Relaxed structures: Rb3ScF6

In Rb3ScF6, every Rb atom was replaced by Na, K or Cs. Each began in the structure of Rb3ScF6, and the atoms and the lattice relaxed within its symmetry.

Rb3ScF6 (Fm-3m), unstable to distortion according to a learned potential, relaxed in HSE06 (VASP):
{"group": "Fm-3m", "cell": {"a": 9.331}, "sites": [["F", "24e", 0, 0, 0.2836], ["Rb", "4a", 0, 0, 0], ["Rb", "8c", 0.25, 0.25, 0.25], ["Sc", "4b", 0, 0, 0.5]]}

Rb3ScF6 (Fm-3m), unstable to distortion according to a learned potential, relaxed in PBEsol (GPAW):
{"group": "Fm-3m", "cell": {"a": 9.228}, "sites": [["F", "24e", 0, 0, 0.2824], ["Rb", "4a", 0, 0, 0], ["Rb", "8c", 0.25, 0.25, 0.25], ["Sc", "4b", 0, 0, 0.5]]}

Rb3ScF6 (Fm-3m), unstable to distortion according to a learned potential, relaxed in r2SCAN (VASP):
{"group": "Fm-3m", "cell": {"a": 9.259}, "sites": [["F", "24e", 0, 0, 0.2822], ["Rb", "4a", 0, 0, 0], ["Rb", "8c", 0.25, 0.25, 0.25], ["Sc", "4b", 0, 0, 0.5]]}

Rb3ScF6 (Fm-3m), unstable to distortion according to a learned potential, relaxed in LDA (Quantum ESPRESSO):
{"group": "Fm-3m", "cell": {"a": 9.019}, "sites": [["F", "24e", 0, 0, 0.2805], ["Rb", "4a", 0, 0, 0], ["Rb", "8c", 0.25, 0.25, 0.25], ["Sc", "4b", 0, 0, 0.5]]}

Rb3ScF6 (Fm-3m), unstable to distortion according to a learned potential, relaxed in rSCAN (GPAW):
{"group": "Fm-3m", "cell": {"a": 9.225}, "sites": [["F", "24e", 0, 0, 0.2825], ["Rb", "4a", 0, 0, 0], ["Rb", "8c", 0.25, 0.25, 0.25], ["Sc", "4b", 0, 0, 0.5]]}

Rb3ScF6 (Fm-3m), unstable to distortion according to a learned potential, relaxed in WC (SIESTA):
{"group": "Fm-3m", "cell": {"a": 9.234}, "sites": [["F", "24e", 0, 0, 0.2824], ["Rb", "4a", 0, 0, 0], ["Rb", "8c", 0.25, 0.25, 0.25], ["Sc", "4b", 0, 0, 0.5]]}

Na3ScF6 (Fm-3m), unstable to distortion according to a learned potential, relaxed in HSE06 (VASP):
{"group": "Fm-3m", "cell": {"a": 8.359}, "sites": [["F", "24e", 0, 0, 0.2608], ["Na", "4a", 0, 0, 0], ["Na", "8c", 0.25, 0.25, 0.25], ["Sc", "4b", 0, 0, 0.5]]}

Na3ScF6 (Fm-3m), unstable to distortion according to a learned potential, relaxed in PBEsol (GPAW):
{"group": "Fm-3m", "cell": {"a": 8.323}, "sites": [["F", "24e", 0, 0, 0.2608], ["Na", "4a", 0, 0, 0], ["Na", "8c", 0.25, 0.25, 0.25], ["Sc", "4b", 0, 0, 0.5]]}

Na3ScF6 (Fm-3m), unstable to distortion according to a learned potential, relaxed in LDA (Quantum ESPRESSO):
{"group": "Fm-3m", "cell": {"a": 8.154}, "sites": [["F", "24e", 0, 0, 0.2589], ["Na", "4a", 0, 0, 0], ["Na", "8c", 0.25, 0.25, 0.25], ["Sc", "4b", 0, 0, 0.5]]}

Na3ScF6 (Fm-3m), unstable to distortion according to a learned potential, relaxed in rSCAN (GPAW):
{"group": "Fm-3m", "cell": {"a": 8.277}, "sites": [["F", "24e", 0, 0, 0.2597], ["Na", "4a", 0, 0, 0], ["Na", "8c", 0.25, 0.25, 0.25], ["Sc", "4b", 0, 0, 0.5]]}

Na3ScF6 (Fm-3m), unstable to distortion according to a learned potential, relaxed in WC (SIESTA):
{"group": "Fm-3m", "cell": {"a": 8.347}, "sites": [["F", "24e", 0, 0, 0.2612], ["Na", "4a", 0, 0, 0], ["Na", "8c", 0.25, 0.25, 0.25], ["Sc", "4b", 0, 0, 0.5]]}

K3ScF6 (Fm-3m), unstable to distortion according to a learned potential, relaxed in HSE06 (VASP):
{"group": "Fm-3m", "cell": {"a": 9.03}, "sites": [["F", "24e", 0, 0, 0.277], ["K", "4a", 0, 0, 0], ["K", "8c", 0.25, 0.25, 0.25], ["Sc", "4b", 0, 0, 0.5]]}

K3ScF6 (Fm-3m), unstable to distortion according to a learned potential, relaxed in r2SCAN (VASP):
{"group": "Fm-3m", "cell": {"a": 8.954}, "sites": [["F", "24e", 0, 0, 0.2754], ["K", "4a", 0, 0, 0], ["K", "8c", 0.25, 0.25, 0.25], ["Sc", "4b", 0, 0, 0.5]]}

K3ScF6 (Fm-3m), unstable to distortion according to a learned potential, relaxed in LDA (Quantum ESPRESSO):
{"group": "Fm-3m", "cell": {"a": 8.723}, "sites": [["F", "24e", 0, 0, 0.2737], ["K", "4a", 0, 0, 0], ["K", "8c", 0.25, 0.25, 0.25], ["Sc", "4b", 0, 0, 0.5]]}

K3ScF6 (Fm-3m), unstable to distortion according to a learned potential, relaxed in rSCAN (GPAW):
{"group": "Fm-3m", "cell": {"a": 8.921}, "sites": [["F", "24e", 0, 0, 0.2756], ["K", "4a", 0, 0, 0], ["K", "8c", 0.25, 0.25, 0.25], ["Sc", "4b", 0, 0, 0.5]]}

K3ScF6 (Fm-3m), unstable to distortion according to a learned potential, relaxed in WC (SIESTA):
{"group": "Fm-3m", "cell": {"a": 8.952}, "sites": [["F", "24e", 0, 0, 0.276], ["K", "4a", 0, 0, 0], ["K", "8c", 0.25, 0.25, 0.25], ["Sc", "4b", 0, 0, 0.5]]}

Cs3ScF6 (Fm-3m), unstable to distortion according to a learned potential, relaxed in HSE06 (VASP):
{"group": "Fm-3m", "cell": {"a": 9.701}, "sites": [["Cs", "4a", 0, 0, 0], ["Cs", "8c", 0.25, 0.25, 0.25], ["F", "24e", 0, 0, 0.2911], ["Sc", "4b", 0, 0, 0.5]]}

Cs3ScF6 (Fm-3m), unstable to distortion according to a learned potential, relaxed in r2SCAN (VASP):
{"group": "Fm-3m", "cell": {"a": 9.636}, "sites": [["Cs", "4a", 0, 0, 0], ["Cs", "8c", 0.25, 0.25, 0.25], ["F", "24e", 0, 0, 0.2901], ["Sc", "4b", 0, 0, 0.5]]}

Cs3ScF6 (Fm-3m), unstable to distortion according to a learned potential, relaxed in LDA (Quantum ESPRESSO):
{"group": "Fm-3m", "cell": {"a": 9.348}, "sites": [["Cs", "4a", 0, 0, 0], ["Cs", "8c", 0.25, 0.25, 0.25], ["F", "24e", 0, 0, 0.2876], ["Sc", "4b", 0, 0, 0.5]]}

Cs3ScF6 (Fm-3m), unstable to distortion according to a learned potential, relaxed in rSCAN (GPAW):
{"group": "Fm-3m", "cell": {"a": 9.612}, "sites": [["Cs", "4a", 0, 0, 0], ["Cs", "8c", 0.25, 0.25, 0.25], ["F", "24e", 0, 0, 0.2906], ["Sc", "4b", 0, 0, 0.5]]}

Cs3ScF6 (Fm-3m), held on the lattice of Rb3ScF6, relaxed in HSE06 (VASP):
{"group": "Fm-3m", "cell": {"a": 9.332}, "sites": [["Cs", "4a", 0, 0, 0], ["Cs", "8c", 0.25, 0.25, 0.25], ["F", "24e", 0, 0, 0.2865], ["Sc", "4b", 0, 0, 0.5]]}

Cs3ScF6 (Fm-3m), held on the lattice of Rb3ScF6, relaxed in PBEsol (GPAW):
{"group": "Fm-3m", "cell": {"a": 9.228}, "sites": [["Cs", "4a", 0, 0, 0], ["Cs", "8c", 0.25, 0.25, 0.25], ["F", "24e", 0, 0, 0.2854], ["Sc", "4b", 0, 0, 0.5]]}

Cs3ScF6 (Fm-3m), held on the lattice of Rb3ScF6, relaxed in r2SCAN (VASP):
{"group": "Fm-3m", "cell": {"a": 9.26}, "sites": [["Cs", "4a", 0, 0, 0], ["Cs", "8c", 0.25, 0.25, 0.25], ["F", "24e", 0, 0, 0.2856], ["Sc", "4b", 0, 0, 0.5]]}

Cs3ScF6 (Fm-3m), held on the lattice of Rb3ScF6, relaxed in LDA (Quantum ESPRESSO):
{"group": "Fm-3m", "cell": {"a": 9.019}, "sites": [["Cs", "4a", 0, 0, 0], ["Cs", "8c", 0.25, 0.25, 0.25], ["F", "24e", 0, 0, 0.2838], ["Sc", "4b", 0, 0, 0.5]]}

Cs3ScF6 (Fm-3m), held on the lattice of Rb3ScF6, relaxed in rSCAN (GPAW):
{"group": "Fm-3m", "cell": {"a": 9.226}, "sites": [["Cs", "4a", 0, 0, 0], ["Cs", "8c", 0.25, 0.25, 0.25], ["F", "24e", 0, 0, 0.286], ["Sc", "4b", 0, 0, 0.5]]}

Cs3ScF6 (Fm-3m), held on the lattice of Rb3ScF6, relaxed in WC (SIESTA):
{"group": "Fm-3m", "cell": {"a": 9.232}, "sites": [["Cs", "4a", 0, 0, 0], ["Cs", "8c", 0.25, 0.25, 0.25], ["F", "24e", 0, 0, 0.2854], ["Sc", "4b", 0, 0, 0.5]]}
